Relaxed structures: Mn5Al8

In Mn5Al8, one Mn atom in 10 (next to 8 Al and 4 Mn) was replaced by Ti, V or Ni. All runs used one cell of 26 atoms, in which the atoms and the lattice relaxed.

Ti substituting for Mn (next to 8 Al and 4 Mn) in Mn5Al8 (R3m), 1 in 10, spin-polarized, relaxed in PBEsol:
26
Lattice="-0.0248 0.0143 -7.6985 -6.2877 -3.6954 -2.5797 0.0565 7.2931 -2.5797" pbc="T T T"
Al -4.083 2.357 -9.968
Al -3.971 -0.698 -9.112
Al -1.382 3.788 -9.112
Al -6.163 1.032 -8.827
Al -3.976 4.821 -8.827
Mn -5.045 -2.916 -8.65
Mn 0.003 5.827 -8.65
Ti -2.185 1.261 -8.306
Mn -2.184 -1.221 -7.345
Mn -0.034 2.502 -7.345
Al -4.8 2.772 -7.174
Al -3.92 0.324 -6.418
Al -2.241 3.232 -6.418
Mn -1.396 0.806 -5.977
Mn -6.247 1.098 -5.918
Mn -4.074 4.861 -5.918
Mn -6.208 3.584 -5.211
Mn -4.101 2.368 -4.823
Al -2.29 -1.308 -4.724
Al -0.012 2.637 -4.724
Al -6.207 -2.1 -4.589
Al -1.285 6.426 -4.589
Al -0.032 0.018 -4.174
Al -4.827 0.063 -3.898
Al -2.468 4.148 -3.898
Al -2.206 1.274 -3.604

Ti substituting for Mn (next to 8 Al and 4 Mn) in Mn5Al8 (R3m), 1 in 10, spin-polarized, relaxed in r2SCAN (doubtful):
26
Lattice="-0.044 0.0254 -7.924 -6.5021 -3.8179 -2.6652 0.0554 7.5399 -2.6652" pbc="T T T"
Mn -6.518 -1.182 -10.297
Mn -2.235 6.236 -10.297
Al -4.245 2.451 -10.239
Al -4.169 -0.572 -9.376
Al -1.589 3.897 -9.376
Al -6.412 1.089 -9.005
Al -4.149 5.008 -9.005
Mn -5.112 -2.949 -8.823
Mn -0.002 5.902 -8.823
Ti -2.368 1.367 -8.577
Al -4.914 2.837 -7.456
Al -4.119 0.273 -6.715
Al -2.296 3.43 -6.715
Mn -1.565 0.904 -6.111
Mn -6.439 3.718 -5.504
Mn -4.144 2.392 -5.047
Al -2.356 -1.315 -4.866
Al -0.039 2.698 -4.866
Al -6.462 -2.112 -4.784
Al -1.402 6.652 -4.784
Al -0.035 0.02 -4.256
Al -4.862 0.061 -4.063
Al -2.484 4.181 -4.063
Al -2.257 1.303 -3.565
Mn -4.223 -2.452 -3.385
Mn 0.012 4.884 -3.385

V substituting for Mn (next to 8 Al and 4 Mn) in Mn5Al8 (R3m), 1 in 10, spin-polarized, relaxed in PBEsol:
26
Lattice="-0.0057 0.0033 -7.6641 -6.2605 -3.6527 -2.5579 0.0331 7.2481 -2.5579" pbc="T T T"
Al -4.03 2.327 -9.843
Al -3.93 -0.643 -9.067
Al -1.408 3.725 -9.067
Al -6.188 1.03 -8.746
Al -3.986 4.844 -8.746
Mn -4.979 -2.883 -8.572
Mn 0.007 5.754 -8.572
V -2.13 1.23 -8.338
Mn -2.149 -1.222 -7.306
Mn -0.016 2.472 -7.306
Al -4.825 2.786 -7.105
Al -3.848 0.414 -6.432
Al -2.282 3.126 -6.432
Mn -1.346 0.777 -5.968
Mn -6.235 1.106 -5.882
Mn -4.075 4.847 -5.882
Mn -6.221 3.592 -5.14
Al -2.262 -1.301 -4.695
Mn -4.12 2.379 -4.742
Al -0.005 2.61 -4.695
Al -6.206 -2.067 -4.55
Al -1.313 6.408 -4.55
Al -0.012 0.007 -4.147
Al -4.807 0.067 -3.907
Al -2.461 4.129 -3.907
Al -2.204 1.272 -3.578

Ni substituting for Mn (next to 8 Al and 4 Mn) in Mn5Al8 (R3m), 1 in 10, spin-polarized, relaxed in PBEsol:
26
Lattice="0.0216 -0.0125 -7.6007 -6.2275 -3.6024 -2.5218 0.006 7.1944 -2.5218" pbc="T T T"
Mn -6.188 2.092 -10.985
Mn -4.906 4.313 -10.985
Al -3.984 2.3 -9.715
Al -3.905 -0.651 -8.946
Al -1.388 3.707 -8.946
Al -6.195 1.028 -8.606
Al -3.988 4.85 -8.606
Ni -2.153 1.243 -8.422
Mn -2.11 -1.212 -7.214
Al -6.211 -1.044 -7.163
Mn -0.005 2.433 -7.214
Al -2.201 5.901 -7.163
Al -4.873 2.813 -6.969
Al -3.771 0.479 -6.406
Al -2.3 3.026 -6.406
Mn -1.295 0.748 -5.948
Mn -6.22 3.591 -5.049
Mn -4.082 2.357 -4.697
Al -6.209 -2.002 -4.471
Al -1.371 6.378 -4.471
Al 0.011 -0.006 -4.076
Al -4.776 0.077 -3.882
Al -2.455 4.097 -3.882
Al -2.201 1.271 -3.634
Mn -4.048 -2.343 -3.297
Mn 0.005 4.677 -3.297

Ni substituting for Mn (next to 8 Al and 4 Mn) in Mn5Al8 (R3m), 1 in 10, spin-polarized, relaxed in r2SCAN (doubtful):
26
Lattice="0.0469 -0.0271 -7.8354 -6.4104 -3.6536 -2.5863 -0.0411 7.3783 -2.5863" pbc="T T T"
Mn -6.369 -1.033 -10.109
Mn -2.29 6.032 -10.109
Al -4.103 2.369 -9.915
Al -6.414 3.703 -9.382
Al -4.018 -0.404 -9.276
Al -1.659 3.682 -9.276
Ni -2.203 1.272 -8.745
Mn -4.83 -2.791 -8.605
Mn 0.002 5.579 -8.605
Al -6.384 -1.072 -7.358
Al -2.264 6.065 -7.358
Al -5.08 2.933 -7.195
Al -3.902 0.52 -6.709
Al -2.401 3.119 -6.709
Al -4.148 -2.356 -6.108
Mn -1.439 0.831 -6.052
Al -0.034 4.77 -6.108
Mn -4.174 2.41 -4.881
Al -4.76 0.066 -4.064
Al -2.438 4.089 -4.064
Al -2.264 1.307 -3.567
Mn -4.12 -2.35 -3.311
Mn -0.025 4.743 -3.311
Al -1.458 -0.82 -2.056
Al -0.019 1.673 -2.056
Mn -0.007 0.004 -0.068
